Relaxed structures: Ag2In2Si

In Ag2In2Si, every Si atom was replaced by Sb or Bi. Each began in the structure of Ag2In2Si, and the atoms and the lattice relaxed within its symmetry.

Ag2In2Bi (Cm), unstable to distortion according to a learned potential, relaxed in PBEsol (VASP):
{"group": "Cm", "cell": {"a": 9.864, "b": 4.455, "c": 6.878, "beta": 131.69}, "sites": [["Ag", "2a", 0.0023, 0, 0.9998], ["Ag", "2a", 0.2103, 0, 0.8297], ["Bi", "2a", 0.3984, 0, 0.6177], ["In", "2a", 0.091, 0.5, 0.3792], ["In", "2a", 0.2979, 0.5, 0.1737]]}
